Computed properties of ZrTi2VGe4 (Pmmm)

This crystal was derived from ZrTi2VSi4 (Pmm2; itself made from TiSi by substitution) by replacing Si by Ge.

We optimised the atoms and lattice with plane-wave PBEsol in Quantum ESPRESSO, keeping the symmetry. We then ran r2SCAN+rVV10 (VASP) on the result. For comparison we relaxed it with the machine-learned potential PET-OMAD-S and RPBE (VASP).

Computing times, on virtual CPUs of a shared server
Method | k-points | One run
PBEsol (Quantum ESPRESSO) | 11×5×9 | 2.3 min on 16 CPUs
RPBE (VASP) | 11×5×9 | not given
r2SCAN+rVV10 (VASP) | 11×5×9 | not given
PET-OMAD-S | n/a | under 1 s on 1 CPU
One run is the wall time to compute the 8-atom cell from scratch, at fixed geometry with those k-points, plus any analysis of its bands, orbitals and charges, which differs between methods.

The density of states is a broadened average over interpolated bands, and can be 20% or more from the value at the Fermi level itself. The k-mesh alone can make changes of about 3% in the density of states, so its trend here is hardly resolved.

Orthorhombic, Pmmm (No. 47), with a = 3.671 Å, b = 4.606 Å, c = 7.532 Å
Ge 2q (0, 0, 0.236), 2t (1/2, 1/2, 0.240)
Ti 1g (0, 1/2, 1/2), 1b (1/2, 0, 0)
V 1e (0, 1/2, 0)
Zr 1d (1/2, 0, 1/2)

At 0 K, PET-OMAD-S finds it unstable, with imaginary vibration at the zone centre (down to 51i cm⁻¹).

Method | Formation energy (eV/atom) | Volume per atom (Å³) | Density of states within 0.4 eV of E_F (states/eV per atom)
PBEsol | −0.453 | 15.92 | 0.64
PET-OMAD-S | −0.454 | 15.92 | n/a
r2SCAN+rVV10 | n/a | n/a | 0.54
RPBE | −0.350 | 17.00 | 0.67

It has no band gap in PBEsol, and the states at the Fermi level are mainly Ti d and V d.